Crystal record: Bi2Sb4Te9 (Cm)

The starting structure is that of Sb2Te3 (R-3m), with 1/3 of the Sb replaced by Bi in one ordered arrangement.

Method
Structure relaxed by r2SCAN+D3(BJ) in our DFT code. Relaxed separately: PBE+D3(BJ) (our DFT code) and the machine-learned potential MACE-MPA-0+D3(BJ).

Computing times, on virtual CPUs of a shared Intel Xeon (Granite Rapids) server
Method | k-points | One run
r2SCAN+D3(BJ) (our DFT code) | 6×6×6 | 3.5 min on 16 CPUs
r2SCAN+D3(BJ) (VASP) | 6×6×6 | not given
PBE+D3(BJ) (our DFT code) | 6×6×6 | 2.4 min on 16 CPUs
r2SCAN+rVV10 (our DFT code) | 6×6×6 | 5.4 min on 4 CPUs
MACE-MPA-0+D3(BJ) | n/a | under 1 s on 1 CPU
One run is the wall time to compute the 15-atom cell from scratch, at fixed geometry with those k-points, plus any analysis of its bands, orbitals and charges, which differs between methods.

Spin-orbit coupling is left out of the properties listed below, though the crystal holds Bi and Te.

Properties
Property | r2SCAN+D3(BJ) | PBE+D3(BJ) | MACE-MPA-0+D3(BJ)
Band gap (eV) | 0.43 | 0.04 | n/a
Formation energy (eV/atom) | −0.176 | −0.159 | −0.179
Volume per atom (Å³) | 33.51 | 32.22 | 32.37
Bulk modulus (GPa) | n/a | n/a | 38

In r2SCAN+D3(BJ) the gap is direct; the valence edge is mainly Te p; the conduction edge is mainly Sb p and Te s.

Stability
At 0 K, MACE-MPA-0+D3(BJ) finds no imaginary vibration in a supercell of 60 atoms.

Structure
The crystal is monoclinic (Cm). Its primitive cell in POSCAR format:
Bi2Sb4Te9
1.0
0 -4.3149 0
-10.4528 2.1575 -0.0272
-1.3049 2.1575 -11.1472
Sb Te Bi
4 9 2
Direct
0.47 0.8091 0.131
0.1365 0.8057 0.4674
0.5302 0.1913 0.869
0.8028 0.8066 0.7989
0.9535 0.6473 0.2598
0.7113 0.358 0.0646
0.9981 0.9981 0.9981
0.62 0.644 0.596
0.3832 0.3625 0.4039
0.6648 0.9948 0.3348
0.2875 0.6468 0.9283
0.0504 0.3555 0.7453
0.3317 0.9955 0.6679
0.1957 0.1917 0.1997
0.8642 0.1932 0.5351